Relaxed structures: BN

Biaxial strain was applied to BN in the (0001) plane. Positive strain is tensile. The atoms and the rest of the lattice relaxed, so that the only stress is the imposed one.

BN (P63/mmc), -2% biaxial strain in the (0001) plane, relaxed in rev-vdW-DF2 (VASP):
{"group": "P6_3/mmc", "cell": {"a": 2.46, "c": 6.524}, "sites": [["B", "2b", 0, 0, 0.25], ["N", "2d", "1/3", "2/3", 0.75]]}
